Relaxed structures: MoO2

Films of MoO2 with (100) faces were cut to different thicknesses. Each has the bulk's composition, and bare surfaces. The in-plane lattice was held at the bulk's, and all atoms relaxed.

The (100) surface of MoO2 (P42/mnm), 11.5 Å film, spin-polarized, relaxed in PBEsol (Quantum ESPRESSO):
15
Lattice="4.616 0 0 0 3.1591 0 0 0 24.0426" pbc="T T F"
O 2.829 1.585 6.414
Mo 2.351 0.005 7.367
O 1.26 1.584 8.203
O 3.642 0.004 8.715
Mo 4.592 1.585 9.708
O 0.931 0.004 10.588
O 3.212 1.58 11.118
Mo 2.308 0.001 12.021
O 1.404 1.581 12.925
O 3.685 3.156 13.455
Mo 0.024 1.576 14.335
O 0.974 3.157 15.327
O 3.356 1.577 15.84
Mo 2.265 3.156 16.675
O 1.787 1.576 17.628
